Relaxed structures: Sc2InGaO6

In Sc2InGaO6, every O atom was replaced by S or Se. Each began in the structure of Sc2InGaO6, and the atoms and the lattice relaxed within its symmetry.

Sc2InGaO6 (P-3m1), relaxed in LDA (GPAW):
{"group": "P-3m1", "cell": {"a": 3.326, "c": 12.258}, "sites": [["Ga", "1b", 0, 0, 0.5], ["In", "1a", 0, 0, 0], ["O", "2c", 0, 0, 0.256], ["O", "2d", "1/3", "2/3", 0.5729], ["O", "2d", "1/3", "2/3", 0.9149], ["Sc", "2d", "1/3", "2/3", 0.7441]]}

Sc2InGaO6 (P-3m1), relaxed in AM05 (SIESTA):
{"group": "P-3m1", "cell": {"a": 3.378, "c": 12.441}, "sites": [["Ga", "1b", 0, 0, 0.5], ["In", "1a", 0, 0, 0], ["O", "2c", 0, 0, 0.2564], ["O", "2d", "1/3", "2/3", 0.5731], ["O", "2d", "1/3", "2/3", 0.914], ["Sc", "2d", "1/3", "2/3", 0.7437]]}

Sc2InGaS6 (P-3m1), unstable to distortion according to a learned potential, relaxed in AM05 (SIESTA):
{"group": "P-3m1", "cell": {"a": 4.087, "c": 15.386}, "sites": [["Ga", "1b", 0, 0, 0.5], ["In", "1a", 0, 0, 0], ["S", "2c", 0, 0, 0.255], ["S", "2d", "1/3", "2/3", 0.5768], ["S", "2d", "1/3", "2/3", 0.914], ["Sc", "2d", "1/3", "2/3", 0.7455]]}

Sc2InGaSe6 (P-3m1), unstable to distortion according to a learned potential, relaxed in LDA (GPAW):
{"group": "P-3m1", "cell": {"a": 4.229, "c": 15.883}, "sites": [["Ga", "1b", 0, 0, 0.5], ["In", "1a", 0, 0, 0], ["Sc", "2d", "1/3", "2/3", 0.7453], ["Se", "2c", 0, 0, 0.2547], ["Se", "2d", "1/3", "2/3", 0.5769], ["Se", "2d", "1/3", "2/3", 0.914]]}

Sc2InGaSe6 (P-3m1), unstable to distortion according to a learned potential, relaxed in AM05 (SIESTA):
{"group": "P-3m1", "cell": {"a": 4.303, "c": 16.169}, "sites": [["Ga", "1b", 0, 0, 0.5], ["In", "1a", 0, 0, 0], ["Sc", "2d", "1/3", "2/3", 0.7456], ["Se", "2c", 0, 0, 0.2542], ["Se", "2d", "1/3", "2/3", 0.5776], ["Se", "2d", "1/3", "2/3", 0.9141]]}
